Orthorhombic Y6CoNi from first principles

The starting structure is Materials Project mp-1216144.

VASP relaxed the atoms and the lattice in PBE, with PBE PAW potentials (Co, Ni_pv, Y_sv), a 520 eV cutoff, Gaussian smearing of 0.1 eV and 3×4×4 k-points along the computed cell's own vectors. The spins are collinear and spin–orbit coupling is left out, so no moment has an orbital part. An atom's moment is the part within a sphere round it, so the atoms' moments needn't add up to the cell's.

Computing times, on virtual CPUs of a shared Intel Xeon server
Method | k-points | Work | Runs | Total CPU time
PBE (VASP) | 3×4×4 | 1 cell of 16 atoms, relaxed | 5 | 8.4 h
A total includes any relaxation, mostly from another method's geometry, and further runs for band edges, spin states, other properties or references, whose cells and meshes can differ.

The PBE formation energy is against the pure elements, each relaxed by the same method, and has no fitted corrections. In a test on known compounds, such values lay typically 0.05 eV per atom from measured enthalpies, and over 0.18 in one case of ten. It doesn't show whether the crystal is stable against other compounds.

Net spin moment of the 16-atom cell: PBE gives 0.00 μB
Formation energy: PBE gives −0.201 eV/atom
Volume: PBE gives 26.07 Å³ per atom

In PBE the state given has no atom with a moment of 0.1 μB or more, and no gap or one of under 0.1 eV. Its spins started with sizes of 2.5 μB on Co and 1.5 μB on Ni. The crystal was first relaxed from a start with parallel spins, and two other patterns of signs were then tried at that geometry. Both ended with much the same moments as the first. An order that wasn't tried may lie lower. The relaxation kept the symmetry of the atoms and their starting spins. Any distortions of under 0.02 Å were then averaged out.

The crystal is orthorhombic (Pmc21). Its 16-atom cell in extended XYZ format, in Å:
16
Lattice="9.5409 0 0 0 6.3183 0 0 0 6.9187" pbc="T T T"
Co 0 5.017 6.144
Co 0 1.302 2.685
Ni 4.77 4.397 0.76
Ni 4.77 1.921 4.219
Y 7.828 0.443 4.674
Y 1.713 5.875 1.215
Y 3.007 2.693 2.232
Y 6.534 3.625 5.691
Y 6.534 2.693 2.232
Y 3.007 3.625 5.691
Y 1.713 0.443 4.674
Y 7.828 5.875 1.215
Y 0 3.845 3.752
Y 0 2.473 0.293
Y 4.77 5.627 3.207
Y 4.77 0.691 6.667

Spin moments in μB, in the same order of atoms:
PBE: 0.00 0.00 0.00 0.00 0.00 0.00 0.00 0.00 0.00 0.00 0.00 0.00 0.00 0.00 0.00 0.00